TaW3Mo4Ru4Pt4 (Immm)

TaW3Mo4Ru4Pt4 was derived from WMoRuPt (Pmmm) by replacing 25% of the W by Ta in an ordered pattern.

Method
Our DFT code relaxed the cell in r2SCAN, with our DFT code's soft PAW datasets, plane waves to 500 eV, Gaussian smearing of 0.1 eV. A copy was also relaxed with the hybrid HSE06 (our DFT code) and PBEsol (our DFT code).

Computing times, on virtual CPUs of a shared Intel Xeon server
Method | k-points | One run
r2SCAN (our DFT code) | 6×6×6 | 1.9 min on 2 CPUs
r2SCAN (VASP) | 6×6×6 | not given
PBEsol (our DFT code) | 6×6×6 | 2.9 min on 1 CPU
r2SCAN+SOC (our DFT code) | 6×6×6 | 1.9 min on 6 CPUs
HSE06 (our DFT code) | 6×6×6 | 74 s on 16 CPUs
HISS (our DFT code) | 6×6×6 | 75 s on 16 CPUs
One run is the wall time to compute the 16-atom cell from scratch, at fixed geometry with those k-points, plus any analysis of its bands, orbitals and charges, which differs between methods.

HSE06 tends to make a metal's bands too wide and its moments too large, so a GGA is often nearer to measurement. The density of states is a broadened average over interpolated bands, and can be 20% or more from the value at the Fermi level itself.

Structure
The crystal is orthorhombic (Immm). Its primitive cell in extended XYZ format, in Å:
16
Lattice="3.9145 3.9119 3.9149 -3.9145 3.9119 -3.9149 -3.9145 -3.9119 3.9149" pbc="T T T"
Mo -1.928 -1.917 3.915
Mo -1.987 1.995 0
Mo -1.987 5.828 0
Mo -1.928 1.917 3.915
Ru -5.854 0 1.972
Ru -1.975 0 1.972
Ru -1.939 3.912 1.943
Ru 1.939 3.912 1.943
Ta 0 0 0
W -3.914 0 0
W 0 0 3.915
W 0 3.912 0
Pt 0 1.961 1.954
Pt -3.914 1.951 1.96
Pt -3.914 -1.951 1.96
Pt 0 5.862 1.954

Stability
At 0 K, PBEsol finds no imaginary vibration at the zone centre, though the machine-learned potential SevenNet-0 finds it unstable, with imaginary vibration at the zone centre (down to 64i cm⁻¹). Its r2SCAN energy of mixing from WMoRuPt and TaMoRuPt in the Pmmm structure is −4 meV/atom.

Properties
Property | r2SCAN | HSE06 | PBEsol
Formation energy (eV/atom) | −0.233 | −0.271 | −0.242
Volume per atom (Å³) | 14.99 | 14.79 | 14.77
Bulk modulus (GPa) | n/a | n/a | 312
Density of states within 0.4 eV of E_F (states/eV per atom) | 0.59 | 0.46 | 0.63

It has no band gap in r2SCAN. It has none in HSE06 or HISS either.